Crystal record: SrBiFeTiO6 (R3)

The starting structure is Materials Project mp-1217783.

How was it computed?
Our DFT code relaxed the cell in HSE06, with our DFT code's soft PAW datasets, plane waves to 420 eV, Gaussian smearing of 0.02 eV, and energies, forces and stresses corrected to twice the k-points along each axis by r2SCAN's change. A copy was also relaxed with r2SCAN (our DFT code).

Computing times, on virtual CPUs of a shared AMD EPYC server
Method | k-points | One run
HSE06 (our DFT code) | 3×3×3 | 84 s on 1 CPU
r2SCAN (our DFT code) | 6×6×6 | 1.8 min on 1 CPU
MS2 (VASP) | 6×6×6 | not given
TASK (VASP) | 6×6×6 | not given
B1WC (VASP) | 3×3×3 | not given
PBEsol+DMFT (w2dynamics) | 8×8×8 | not given
One run is the wall time to compute the 10-atom cell from scratch, at fixed geometry with those k-points, plus any analysis of its bands, orbitals and charges, which differs between methods. Semilocal runs correct the energies, forces and stresses of HSE06 (our DFT code) for a coarse k-mesh, and a single run's time leaves them out. DMFT's k-points and times are for primitive cells, which can have fewer atoms, and one run covers its bands and all the iterations of its loop.

Spin-orbit coupling is left out of the properties listed below, though the crystal holds Bi. The HSE06 k-mesh is coarse, which can put its gap about 0.05 eV off. Bulk SrBiFeTiO6 was computed with parallel spins. At its relaxed geometry under PBEsol, the lower of two antiparallel starts ends about 30 meV per magnetic atom lower, so the moment, gap and stability given are not the ground state's.

Where are the atoms?
The crystal is trigonal (R3). Its primitive cell in JSON:
{"lattice_angstrom": [[2.7876, 1.6094, 4.5871], [-2.7876, 1.6094, 4.5871], [0.0, -3.2188, 4.5871]], "species": ["O", "O", "O", "O", "O", "O", "Ti", "Fe", "Sr", "Bi"], "fractional": [[0.5332, 0.4417, 0.9562], [0.4417, 0.9562, 0.5332], [0.9562, 0.5332, 0.4417], [0.4884, 0.9302, 0.0313], [0.9302, 0.0313, 0.4884], [0.0313, 0.4884, 0.9302], [0.7515, 0.7515, 0.7515], [0.2426, 0.2426, 0.2426], [0.0011, 0.0011, 0.0011], [0.5269, 0.5269, 0.5269]]}

What does the calculation predict?
Method | Band gap (eV) | Formation energy (eV/atom) | Spin moment per atom (μB) | Volume per atom (Å³)
HSE06 | 3.48 | −2.333 | 0.50 | 12.35
r2SCAN | 1.60 | −2.442 | 0.50 | 12.36

MS2 in the program VASP disagrees on the spin moment per atom, giving 0.10 μB. PBEsol+SOC in the program VASP disagrees on the band gap, giving 0.49 eV. Dynamical mean-field theory (PBEsol+DMFT in w2dynamics; U = 7.2 eV and J = 0.82 eV on Fe d; a static U of 8 eV on O p) describes the paramagnet at 600 K. Such results depend on U and J, and a gap is typically 0.6 eV off. The paramagnet is an insulator, whose states are 42% Fe d just below the gap and 2% just above. It has a gap of about 2.7 eV and unscreened d moments of up to 4.7 μB.

What is known of its stability?
At 0 K, PBEsol in our DFT code finds no imaginary vibration at the zone centre.